Relaxed structures: AlB2N2P

A uniaxial stress strained AlB2N2P along [100]. Positive strain is tensile. Indices refer to the conventional cell of the ordered crystal (I-4m2). The atoms and the rest of the lattice relaxed, so that the only stress is the imposed one.

AlB2N2P (I-4m2), relaxed in LDA (VASP):
{"group": "I-4m2", "cell": {"a": 2.951, "c": 12.589}, "sites": [["Al", "2a", 0, 0, 0], ["B", "4e", 0, 0, 0.3448], ["N", "4f", 0, 0.5, 0.0892], ["P", "2d", 0, 0.5, 0.75]]}

AlB2N2P (I-4m2), relaxed in rev-vdW-DF2 (CP2K):
{"group": "I-4m2", "cell": {"a": 2.989, "c": 12.711}, "sites": [["Al", "2a", 0, 0, 0], ["B", "4e", 0, 0, 0.3437], ["N", "4f", 0, 0.5, 0.0886], ["P", "2d", 0, 0.5, 0.75]]}

AlB2N2P (I-4m2), -1.2% uniaxial strain along [100], relaxed in PBEsol (Quantum ESPRESSO):
{"group": "Imm2", "cell": {"a": 2.934, "b": 2.969, "c": 12.718}, "sites": [["Al", "2b", 0, 0.5, 0.9998], ["B", "2b", 0, 0.5, 0.3445], ["B", "2b", 0, 0.5, 0.6553], ["N", "2a", 0, 0, 0.5896], ["N", "2a", 0, 0, 0.9107], ["P", "2a", 0, 0, 0.2501]]}

AlB2N2P (I-4m2), -1.2% uniaxial strain along [100], relaxed in LDA (VASP):
{"group": "Imm2", "cell": {"a": 2.916, "b": 2.95, "c": 12.643}, "sites": [["Al", "2b", 0, 0.5, 0.9998], ["B", "2b", 0, 0.5, 0.3448], ["B", "2b", 0, 0.5, 0.655], ["N", "2a", 0, 0, 0.5895], ["N", "2a", 0, 0, 0.9108], ["P", "2a", 0, 0, 0.2501]]}

AlB2N2P (I-4m2), -2.4% uniaxial strain along [100], relaxed in PBEsol (Quantum ESPRESSO):
{"group": "Imm2", "cell": {"a": 2.898, "b": 2.967, "c": 12.771}, "sites": [["Al", "2b", 0, 0.5, 0.9995], ["B", "2b", 0, 0.5, 0.3444], ["B", "2b", 0, 0.5, 0.6552], ["N", "2a", 0, 0, 0.5899], ["N", "2a", 0, 0, 0.9107], ["P", "2a", 0, 0, 0.2503]]}

AlB2N2P (I-4m2), -2.4% uniaxial strain along [100], relaxed in LDA (VASP):
{"group": "Imm2", "cell": {"a": 2.88, "b": 2.949, "c": 12.696}, "sites": [["Al", "2b", 0, 0.5, 0.9995], ["B", "2b", 0, 0.5, 0.3447], ["B", "2b", 0, 0.5, 0.6549], ["N", "2a", 0, 0, 0.5899], ["N", "2a", 0, 0, 0.9107], ["P", "2a", 0, 0, 0.2503]]}

AlB2N2P (I-4m2), -3.6% uniaxial strain along [100], relaxed in PBEsol (Quantum ESPRESSO):
{"group": "Imm2", "cell": {"a": 2.863, "b": 2.966, "c": 12.824}, "sites": [["Al", "2b", 0, 0.5, 0.9993], ["B", "2b", 0, 0.5, 0.3443], ["B", "2b", 0, 0.5, 0.655], ["N", "2a", 0, 0, 0.5903], ["N", "2a", 0, 0, 0.9106], ["P", "2a", 0, 0, 0.2504]]}

AlB2N2P (I-4m2), -3.6% uniaxial strain along [100], relaxed in LDA (VASP):
{"group": "Imm2", "cell": {"a": 2.845, "b": 2.948, "c": 12.749}, "sites": [["Al", "2b", 0, 0.5, 0.9993], ["B", "2b", 0, 0.5, 0.3446], ["B", "2b", 0, 0.5, 0.6547], ["N", "2a", 0, 0, 0.5903], ["N", "2a", 0, 0, 0.9107], ["P", "2a", 0, 0, 0.2504]]}

AlB2N2P (I-4m2), -3.6% uniaxial strain along [100], relaxed in rev-vdW-DF2 (CP2K):
{"group": "Imm2", "cell": {"a": 2.881, "b": 2.986, "c": 12.857}, "sites": [["Al", "2a", 0, 0, 0.9994], ["B", "2a", 0, 0, 0.3436], ["B", "2a", 0, 0, 0.6558], ["N", "2b", 0, 0.5, 0.5896], ["N", "2b", 0, 0.5, 0.9112], ["P", "2b", 0, 0.5, 0.2504]]}

AlB2N2P (I-4m2), -3.6% uniaxial strain along [100], other dimensions held, relaxed in PBEsol (Quantum ESPRESSO):
{"group": "Imm2", "cell": {"a": 2.863, "b": 2.97, "c": 12.664}, "sites": [["Al", "2a", 0, 0, 0.9993], ["B", "2a", 0, 0, 0.3445], ["B", "2a", 0, 0, 0.6548], ["N", "2b", 0, 0.5, 0.5902], ["N", "2b", 0, 0.5, 0.9108], ["P", "2b", 0, 0.5, 0.2505]]}

AlB2N2P (I-4m2), -3.6% uniaxial strain along [100], other dimensions held, relaxed in LDA (VASP):
{"group": "Imm2", "cell": {"a": 2.845, "b": 2.951, "c": 12.589}, "sites": [["Al", "2a", 0, 0, 0.9993], ["B", "2a", 0, 0, 0.3448], ["B", "2a", 0, 0, 0.6544], ["N", "2b", 0, 0.5, 0.5902], ["N", "2b", 0, 0.5, 0.9109], ["P", "2b", 0, 0.5, 0.2504]]}
